Crystal record: Ge6Se7S5 (P1)

Ge6Se7S5 was built from GeSe2 (Fdd2) by replacing 41.7% of the Se by S in an ordered pattern.

The geometry is from PBEsol (420 eV cutoff). Single-point runs followed with the hybrid HSE06. Values from the machine-learned potential MACE-MPA-0 follow a separate relaxation.

Computing times, on virtual CPUs of a shared Intel Xeon (Granite Rapids) server
Method | k-points | One run
PBEsol | 4×4×4 | 2.7 min on 4 CPUs
r2SCAN | 4×4×4 | 6.5 min on 2 CPUs
HSE06 | 2×2×2 | 12 min on 2 CPUs
MACE-MPA-0 | n/a | under 1 s on 1 CPU
One run is the wall time to compute the 18-atom cell from scratch, at fixed geometry with those k-points, plus any analysis of its bands, orbitals and charges, which differs between methods.

The formation energy's elemental references include the S8 molecule.

The crystal is triclinic (P1). Its primitive cell in POSCAR format:
Ge6Se7S5
1.0
-0.0731 11.4956 3.5558
6.0358 -0.0071 3.4754
6.0859 11.4916 -0.089
Ge S Se
6 5 7
Direct
0.2445 0.2418 0.2552
0.9961 0.9995 0.0032
0.2749 0.2529 0.4983
0.2419 0.2732 0.9784
0.2715 0.7405 0.0081
0.7508 0.2772 0.9756
0.0824 0.0319 0.5645
0.6843 0.9321 0.1696
0.2434 0.5843 0.2187
0.0419 0.3105 0.9938
0.4705 0.6278 0.7682
0.0017 0.0604 0.3441
0.9063 0.6718 0.2497
0.5805 0.2032 0.9599
0.2867 0.9926 0.672
0.6406 0.512 0.1184
0.5123 0.1306 0.7512
0.1316 0.5196 0.6091

At 0 K, MACE-MPA-0 finds no imaginary vibration in a supercell of 36 atoms.

Property | PBEsol | HSE06 | MACE-MPA-0
Band gap (eV) | 1.68 | 2.74 | n/a
Formation energy (eV/atom) | −0.273 | n/a | −0.303
Volume per atom (Å³) | 27.72 | n/a | 30.52
Bulk modulus (GPa) | n/a | n/a | 11

In PBEsol the gap is nearly direct; the valence edge is mainly Se p and S p; the conduction edge is mainly Se p, Ge s and S p.